Relaxed structures: BaSn2

The amount of Cs in BaSn2 was varied, by putting it in place of one Ba atom in cells of 27, 18 and 12 atoms. In each cell the atoms and the lattice relaxed.

BaSn2 (P-3m1), relaxed in PBEsol (Quantum ESPRESSO):
{"group": "P-3m1", "cell": {"a": 4.681, "c": 5.42}, "sites": [["Ba", "1b", 0, 0, 0.5], ["Sn", "2d", "1/3", "2/3", 0.1048]]}

Cs substituting for Ba in BaSn2 (P-3m1), 11.1% Cs, relaxed in PBEsol (Quantum ESPRESSO) (doubtful):
{"group": "R-3m", "cell": {"a": 14.063, "c": 16.45}, "sites": [["Ba", "6c", 0, 0, 0.1673], ["Ba", "18g", 0, 0.3327, 0.5], ["Cs", "3b", 0, 0, 0.5], ["Sn", "18h", 0.1081, 0.5541, 0.3022], ["Sn", "18h", 0.11, 0.22, 0.9636], ["Sn", "18h", 0.1102, 0.5551, 0.9648]]}

Cs substituting for Ba in BaSn2 (P-3m1), 16.7% Cs, relaxed in PBEsol (Quantum ESPRESSO):
{"group": "P-31m", "cell": {"a": 8.099, "c": 11.17}, "sites": [["Ba", "1a", 0, 0, 0], ["Ba", "2c", "1/3", "2/3", 0], ["Ba", "2d", "1/3", "2/3", 0.5], ["Cs", "1b", 0, 0, 0.5], ["Sn", "6k", 0, 0.3312, 0.1949], ["Sn", "6k", 0, 0.3379, 0.705]]}

Cs substituting for Ba in BaSn2 (P-3m1), 25% Cs, relaxed in PBEsol (Quantum ESPRESSO):
{"group": "C2/m", "cell": {"a": 11.277, "b": 9.331, "c": 9.854, "beta": 124.85}, "sites": [["Ba", "2b", 0, 0.5, 0], ["Ba", "4f", 0.25, 0.25, 0.5], ["Cs", "2a", 0, 0, 0], ["Sn", "4i", 0.1341, 0, 0.6662], ["Sn", "4i", 0.1343, 0.5, 0.6619], ["Sn", "8j", 0.1185, 0.2531, 0.8308]]}
